Relaxed structures: Cd3ZnSeTe3

In Cd3ZnSeTe3, every Cd atom was replaced by Mg, Hg or Pb. Each began in the structure of Cd3ZnSeTe3, and the atoms and the lattice relaxed within its symmetry.

Cd3ZnSeTe3 (Cm), relaxed in PBEsol:
{"group": "Cm", "cell": {"a": 14.735, "b": 4.44, "c": 7.683, "beta": 99.77}, "sites": [["Cd", "2a", 0.2507, 0, 0.7565], ["Cd", "2a", 0.2592, 0.5, 0.2446], ["Cd", "2a", 0.495, 0, 0.4863], ["Se", "2a", 0.4405, 0.5, 0.2993], ["Te", "2a", 0.1778, 0, 0.0651], ["Te", "2a", 0.1876, 0.5, 0.5568], ["Te", "2a", 0.4432, 0, 0.8288], ["Zn", "2a", 0.496, 0.5, 0.0126]]}

Cd3ZnSeTe3 (Cm), relaxed in r2SCAN:
{"group": "Cm", "cell": {"a": 14.878, "b": 4.48, "c": 7.757, "beta": 99.71}, "sites": [["Cd", "2a", 0.2507, 0, 0.7566], ["Cd", "2a", 0.2592, 0.5, 0.2445], ["Cd", "2a", 0.4951, 0, 0.486], ["Se", "2a", 0.4404, 0.5, 0.2986], ["Te", "2a", 0.1776, 0, 0.0651], ["Te", "2a", 0.1876, 0.5, 0.5569], ["Te", "2a", 0.4432, 0, 0.8293], ["Zn", "2a", 0.4962, 0.5, 0.013]]}

Cd3ZnSeTe3 (Cm), relaxed in HSE06:
{"group": "Cm", "cell": {"a": 14.917, "b": 4.486, "c": 7.775, "beta": 99.7}, "sites": [["Cd", "2a", 0.2506, 0, 0.756], ["Cd", "2a", 0.2589, 0.5, 0.2452], ["Cd", "2a", 0.4953, 0, 0.4859], ["Se", "2a", 0.4401, 0.5, 0.2997], ["Te", "2a", 0.1785, 0, 0.0651], ["Te", "2a", 0.1875, 0.5, 0.5571], ["Te", "2a", 0.4428, 0, 0.828], ["Zn", "2a", 0.4963, 0.5, 0.013]]}

Hg3ZnSeTe3 (Cm), relaxed in HSE06:
{"group": "Cm", "cell": {"a": 14.878, "b": 4.506, "c": 7.782, "beta": 99.84}, "sites": [["Hg", "2a", 0.0023, 0.5, 0.5087], ["Hg", "2a", 0.2418, 0, 0.7594], ["Hg", "2a", 0.2498, 0.5, 0.2444], ["Se", "2a", 0.06, 0, 0.6999], ["Te", "2a", 0.0575, 0.5, 0.1714], ["Te", "2a", 0.3109, 0, 0.4437], ["Te", "2a", 0.3224, 0.5, 0.9364], ["Zn", "2a", 0.0052, 0, 0.9862]]}

Pb3ZnSeTe3 (Cm), relaxed in r2SCAN:
{"group": "Cm", "cell": {"a": 16.771, "b": 4.463, "c": 7.28, "beta": 102.01}, "sites": [["Pb", "2a", 0.0324, 0.5, 0.5141], ["Pb", "2a", 0.2468, 0.5, 0.2162], ["Pb", "2a", 0.3077, 0, 0.6927], ["Se", "2a", 0.4539, 0.5, 0.667], ["Te", "2a", 0.1246, 0, 0.2543], ["Te", "2a", 0.1993, 0.5, 0.7991], ["Te", "2a", 0.4033, 0, 0.0978], ["Zn", "2a", 0.4819, 0.5, 0.0088]]}

Pb3ZnSeTe3 (Cm), relaxed in HSE06:
{"group": "Cm", "cell": {"a": 16.735, "b": 4.456, "c": 7.314, "beta": 102.14}, "sites": [["Pb", "2a", 0.0324, 0.5, 0.5139], ["Pb", "2a", 0.247, 0.5, 0.2134], ["Pb", "2a", 0.3076, 0, 0.6954], ["Se", "2a", 0.4536, 0.5, 0.6661], ["Te", "2a", 0.1254, 0, 0.2564], ["Te", "2a", 0.1989, 0.5, 0.7993], ["Te", "2a", 0.4027, 0, 0.0975], ["Zn", "2a", 0.4824, 0.5, 0.0081]]}

Pb3ZnSeTe3 (Cm), held on the lattice of Cd3ZnSeTe3, relaxed in PBEsol:
{"group": "Cm", "cell": {"a": 14.735, "b": 4.44, "c": 7.683, "beta": 99.77}, "sites": [["Pb", "2a", 0.2648, 0, 0.7375], ["Pb", "2a", 0.2682, 0.5, 0.2619], ["Pb", "2a", 0.4211, 0, 0.4501], ["Se", "2a", 0.0094, 0, 0.3313], ["Te", "2a", 0.1518, 0.5, 0.5475], ["Te", "2a", 0.1704, 0, 0.0511], ["Te", "2a", 0.4894, 0, 0.8521], ["Zn", "2a", 0.4749, 0.5, 0.0185]]}

Pb3ZnSeTe3 (Cm), held on the lattice of Cd3ZnSeTe3, relaxed in HSE06:
{"group": "Cm", "cell": {"a": 14.918, "b": 4.486, "c": 7.775, "beta": 99.7}, "sites": [["Pb", "2a", 0.2593, 0, 0.7272], ["Pb", "2a", 0.2652, 0.5, 0.2773], ["Pb", "2a", 0.425, 0, 0.4487], ["Se", "2a", 0.0032, 0, 0.324], ["Te", "2a", 0.1454, 0.5, 0.5504], ["Te", "2a", 0.1803, 0, 0.0556], ["Te", "2a", 0.4783, 0, 0.8502], ["Zn", "2a", 0.4932, 0.5, 0.0166]]}
